Relaxed structures: GeSi2O6

Hydrostatic pressure was applied to GeSi2O6. The atoms and the lattice relaxed at each pressure.

GeSi2O6 (C222), at 2 GPa, relaxed in PBE (VASP) (doubtful):
{"group": "C222", "cell": {"a": 5.142, "b": 9.025, "c": 5.679}, "sites": [["Ge", "2c", 0, 0.5, 0.5], ["O", "4g", 0, 0.2174, 0], ["O", "8l", 0.2105, 0.3962, 0.6737], ["Si", "4k", 0.25, 0.25, 0.836]]}

GeSi2O6 (C222), at 4 GPa, relaxed in PBE (VASP) (doubtful):
{"group": "C222", "cell": {"a": 5.117, "b": 8.943, "c": 5.664}, "sites": [["Ge", "2c", 0, 0.5, 0.5], ["O", "4g", 0, 0.2169, 0], ["O", "8l", 0.2133, 0.3974, 0.6738], ["Si", "4k", 0.25, 0.25, 0.8359]]}

GeSi2O6 (C222), at 6 GPa, relaxed in PBE (VASP) (doubtful):
{"group": "C222", "cell": {"a": 5.093, "b": 8.856, "c": 5.655}, "sites": [["Ge", "2c", 0, 0.5, 0.5], ["O", "4g", 0, 0.2165, 0], ["O", "8l", 0.2162, 0.3987, 0.6741], ["Si", "4k", 0.25, 0.25, 0.8359]]}

GeSi2O6 (C222), at 8 GPa, relaxed in PBE (VASP) (doubtful):
{"group": "C222", "cell": {"a": 5.071, "b": 8.751, "c": 5.655}, "sites": [["Ge", "2c", 0, 0.5, 0.5], ["O", "4g", 0, 0.2161, 0], ["O", "8l", 0.2192, 0.4002, 0.6746], ["Si", "4k", 0.25, 0.25, 0.8362]]}
